Relaxed structures: KCl

Films of KCl with (001) faces were cut to different thicknesses. Each has the bulk's composition, and bare surfaces. The in-plane lattice was held at the bulk's, and all atoms relaxed.

The (001) surface of KCl (Fm-3m), 6.2 Å film, relaxed in PBEsol (Quantum ESPRESSO):
4
Lattice="4.4007 0 0 0 4.4007 0 0 0 16.1237" pbc="T T F"
Cl 0 0 6.495
K 2.2 2.2 6.547
K 0 0 9.577
Cl 2.2 2.2 9.628

The (001) surface of KCl (Fm-3m), 9.4 Å film, relaxed in PBEsol (Quantum ESPRESSO):
6
Lattice="4.4007 0 0 0 4.4007 0 0 0 19.2474" pbc="T T F"
Cl 0 0 6.501
K 2.2 2.2 6.536
K 0 0 9.624
Cl 2.2 2.2 9.624
Cl 0 0 12.746
K 2.2 2.2 12.711

The (001) surface of KCl (Fm-3m), 12.5 Å film, relaxed in PBEsol (Quantum ESPRESSO):
8
Lattice="4.4007 0 0 0 4.4007 0 0 0 22.371" pbc="T T F"
Cl 0 0 6.497
K 2.2 2.2 6.535
K 0 0 9.614
Cl 2.2 2.2 9.626
Cl 0 0 12.745
K 2.2 2.2 12.757
K 0 0 15.836
Cl 2.2 2.2 15.874

The (001) surface of KCl (Fm-3m), 15.6 Å film, relaxed in PBEsol (Quantum ESPRESSO):
10
Lattice="4.4007 0 0 0 4.4007 0 0 0 25.4947" pbc="T T F"
Cl 0 0 6.498
K 2.2 2.2 6.535
K 0 0 9.615
Cl 2.2 2.2 9.624
Cl 0 0 12.747
K 2.2 2.2 12.747
K 0 0 15.879
Cl 2.2 2.2 15.871
Cl 0 0 18.997
K 2.2 2.2 18.96
